Relaxed structures: WCo2

In WCo2, every Co atom was replaced by Ni, As or Ir. Each began in the structure of WCo2, and the atoms and the lattice relaxed within its symmetry.

WCo2 (C2/m), relaxed in r2SCAN+rVV10:
{"group": "C2/m", "cell": {"a": 8.07, "b": 3.576, "c": 5.13, "beta": 107.31}, "sites": [["Co", "2a", 0, 0, 0], ["Co", "2c", 0, 0, 0.5], ["Co", "4i", 0.1686, 0.5, 0.328], ["W", "4i", 0.1545, 0.5, 0.8065]]}

WNi2 (C2/m), relaxed in PBEsol:
{"group": "C2/m", "cell": {"a": 8.29, "b": 3.501, "c": 5.289, "beta": 109.33}, "sites": [["Ni", "2a", 0, 0, 0], ["Ni", "2c", 0, 0, 0.5], ["Ni", "4i", 0.1671, 0.5, 0.3358], ["W", "4i", 0.1638, 0.5, 0.8213]]}

WNi2 (C2/m), relaxed in r2SCAN+rVV10:
{"group": "C2/m", "cell": {"a": 8.307, "b": 3.485, "c": 5.305, "beta": 109.4}, "sites": [["Ni", "2a", 0, 0, 0], ["Ni", "2c", 0, 0, 0.5], ["Ni", "4i", 0.1669, 0.5, 0.3362], ["W", "4i", 0.1637, 0.5, 0.8211]]}

WNi2 (C2/m), relaxed in HSE06:
{"group": "C2/m", "cell": {"a": 8.338, "b": 3.455, "c": 5.358, "beta": 109.73}, "sites": [["Ni", "2a", 0, 0, 0], ["Ni", "2c", 0, 0, 0.5], ["Ni", "4i", 0.166, 0.5, 0.336], ["W", "4i", 0.1652, 0.5, 0.8218]]}

WNi2 (C2/m), relaxed in HISS:
{"group": "C2/m", "cell": {"a": 8.305, "b": 3.427, "c": 5.354, "beta": 109.75}, "sites": [["Ni", "2a", 0, 0, 0], ["Ni", "2c", 0, 0, 0.5], ["Ni", "4i", 0.1659, 0.5, 0.3356], ["W", "4i", 0.1652, 0.5, 0.8211]]}

WAs2 (C2/m), unstable to distortion according to a learned potential, relaxed in r2SCAN:
{"group": "C2/m", "cell": {"a": 8.453, "b": 4.547, "c": 5.711, "beta": 115.79}, "sites": [["As", "2a", 0, 0, 0], ["As", "2c", 0, 0, 0.5], ["As", "4i", 0.1782, 0.5, 0.2577], ["W", "4i", 0.1603, 0.5, 0.7939]]}

WAs2 (C2/m), unstable to distortion according to a learned potential, relaxed in PBEsol:
{"group": "C2/m", "cell": {"a": 8.441, "b": 4.501, "c": 5.59, "beta": 115.57}, "sites": [["As", "2a", 0, 0, 0], ["As", "2c", 0, 0, 0.5], ["As", "4i", 0.1769, 0.5, 0.2744], ["W", "4i", 0.1631, 0.5, 0.7894]]}

WAs2 (C2/m), unstable to distortion according to a learned potential, relaxed in r2SCAN+rVV10:
{"group": "C2/m", "cell": {"a": 8.436, "b": 4.534, "c": 5.652, "beta": 115.67}, "sites": [["As", "2a", 0, 0, 0], ["As", "2c", 0, 0, 0.5], ["As", "4i", 0.1783, 0.5, 0.263], ["W", "4i", 0.161, 0.5, 0.7916]]}

WAs2 (C2/m), unstable to distortion according to a learned potential, relaxed in HSE06:
{"group": "C2/m", "cell": {"a": 8.384, "b": 4.522, "c": 5.653, "beta": 115.74}, "sites": [["As", "2a", 0, 0, 0], ["As", "2c", 0, 0, 0.5], ["As", "4i", 0.177, 0.5, 0.2648], ["W", "4i", 0.1622, 0.5, 0.7925]]}

WAs2 (C2/m), unstable to distortion according to a learned potential, relaxed in HISS:
{"group": "C2/m", "cell": {"a": 8.334, "b": 4.508, "c": 5.648, "beta": 115.81}, "sites": [["As", "2a", 0, 0, 0], ["As", "2c", 0, 0, 0.5], ["As", "4i", 0.1774, 0.5, 0.2614], ["W", "4i", 0.162, 0.5, 0.7938]]}

WIr2 (C2/m), relaxed in r2SCAN:
{"group": "C2/m", "cell": {"a": 8.696, "b": 3.88, "c": 5.491, "beta": 108.18}, "sites": [["Ir", "2a", 0, 0, 0], ["Ir", "2c", 0, 0, 0.5], ["Ir", "4i", 0.1667, 0.5, 0.3257], ["W", "4i", 0.1636, 0.5, 0.8228]]}

WIr2 (C2/m), relaxed in PBEsol:
{"group": "C2/m", "cell": {"a": 8.662, "b": 3.87, "c": 5.467, "beta": 108.2}, "sites": [["Ir", "2a", 0, 0, 0], ["Ir", "2c", 0, 0, 0.5], ["Ir", "4i", 0.1669, 0.5, 0.3267], ["W", "4i", 0.1638, 0.5, 0.8236]]}

WIr2 (C2/m), relaxed in r2SCAN+rVV10:
{"group": "C2/m", "cell": {"a": 8.673, "b": 3.87, "c": 5.476, "beta": 108.19}, "sites": [["Ir", "2a", 0, 0, 0], ["Ir", "2c", 0, 0, 0.5], ["Ir", "4i", 0.1667, 0.5, 0.3261], ["W", "4i", 0.1636, 0.5, 0.8231]]}

WIr2 (C2/m), relaxed in HSE06:
{"group": "C2/m", "cell": {"a": 8.666, "b": 3.864, "c": 5.469, "beta": 108.15}, "sites": [["Ir", "2a", 0, 0, 0], ["Ir", "2c", 0, 0, 0.5], ["Ir", "4i", 0.1656, 0.5, 0.3244], ["W", "4i", 0.1627, 0.5, 0.8213]]}

WIr2 (C2/m), relaxed in HISS:
{"group": "C2/m", "cell": {"a": 8.644, "b": 3.848, "c": 5.451, "beta": 108.16}, "sites": [["Ir", "2a", 0, 0, 0], ["Ir", "2c", 0, 0, 0.5], ["Ir", "4i", 0.1648, 0.5, 0.3243], ["W", "4i", 0.1621, 0.5, 0.821]]}

WIr2 (C2/m), held on the lattice of WCo2, relaxed in r2SCAN:
{"group": "C2/m", "cell": {"a": 8.092, "b": 3.586, "c": 5.144, "beta": 107.31}, "sites": [["Ir", "2a", 0, 0, 0], ["Ir", "2c", 0, 0, 0.5], ["Ir", "4i", 0.1675, 0.5, 0.33], ["W", "4i", 0.1645, 0.5, 0.8276]]}

WIr2 (C2/m), held on the lattice of WCo2, relaxed in PBEsol:
{"group": "C2/m", "cell": {"a": 8.059, "b": 3.585, "c": 5.123, "beta": 107.29}, "sites": [["Ir", "2a", 0, 0, 0], ["Ir", "2c", 0, 0, 0.5], ["Ir", "4i", 0.1675, 0.5, 0.3303], ["W", "4i", 0.1647, 0.5, 0.828]]}

WIr2 (C2/m), held on the lattice of WCo2, relaxed in r2SCAN+rVV10:
{"group": "C2/m", "cell": {"a": 8.07, "b": 3.576, "c": 5.13, "beta": 107.31}, "sites": [["Ir", "2a", 0, 0, 0], ["Ir", "2c", 0, 0, 0.5], ["Ir", "4i", 0.1675, 0.5, 0.3301], ["W", "4i", 0.1646, 0.5, 0.8278]]}

WIr2 (C2/m), held on the lattice of WCo2, relaxed in HSE06:
{"group": "C2/m", "cell": {"a": 8.073, "b": 3.567, "c": 5.111, "beta": 107.31}, "sites": [["Ir", "2a", 0, 0, 0], ["Ir", "2c", 0, 0, 0.5], ["Ir", "4i", 0.1672, 0.5, 0.3295], ["W", "4i", 0.1642, 0.5, 0.8271]]}

WIr2 (C2/m), held on the lattice of WCo2, relaxed in HISS:
{"group": "C2/m", "cell": {"a": 8.019, "b": 3.566, "c": 5.076, "beta": 106.77}, "sites": [["Ir", "2a", 0, 0, 0], ["Ir", "2c", 0, 0, 0.5], ["Ir", "4i", 0.167, 0.5, 0.329], ["W", "4i", 0.1639, 0.5, 0.8265]]}
